Ni5Ge2Si3 (P2/m)

Ni5Ge2Si3 was derived from Co5Ge2Si3 (P2/m; itself made from CoSi by substitution) by replacing Co by Ni.

VASP relaxed the cell in PBEsol, with PBE PAW potentials (Si, Ni, Ge_d), a 500 eV cutoff, Gaussian smearing of 0.1 eV. A copy was also relaxed with the machine-learned potential MACE-MPA-0.

Computing times, on virtual CPUs of a shared Intel Xeon server
Method | k-points | One run
PBEsol (VASP) | 5×11×5 | 2 min on 2 CPUs
r2SCAN+rVV10 (VASP) | 5×11×5 | 4.4 min on 6 CPUs
MACE-MPA-0 | n/a | under 1 s on 1 CPU
One run is the wall time to compute the 10-atom cell from scratch, at fixed geometry with those k-points, plus any analysis of its bands, orbitals and charges, which differs between methods.

A machine-learned potential finds that this structure, once disturbed, distorts and gains at least 27 meV per atom. The properties listed below are for a state with no moment on Ni. The density of states is a broadened average over interpolated bands, and can be 20% or more from the value at the Fermi level itself.

data_Ni5Ge2Si3
_symmetry_space_group_name_H-M 'P2/m'
_symmetry_Int_Tables_number 10
_cell_length_a 6.166
_cell_length_b 2.643
_cell_length_c 7.37
_cell_angle_alpha 90
_cell_angle_beta 91.57
_cell_angle_gamma 90
loop_
_atom_site_label
_atom_site_fract_x
_atom_site_fract_y
_atom_site_fract_z
Si1 0.0687 0.5 0.2876
Si2 0.5 0.5 0.5
Ni1 0 0 0
Ni2 0.3762 0 0.2494
Ni3 0.1935 0 0.5556
Ge1 0.6831 0.5 0.1157

Property | Method and value
Formation energy (eV/atom) | PBEsol gives −0.312, MACE-MPA-0 gives −0.221
Volume per atom (Å³) | PBEsol gives 12.00, MACE-MPA-0 gives 12.45
Density of states at E_F (states/eV per atom) | PBEsol gives 0.41

It has no band gap in PBEsol, and the states at the Fermi level are mainly Ni d.

At 0 K, MACE-MPA-0 finds it unstable against strain.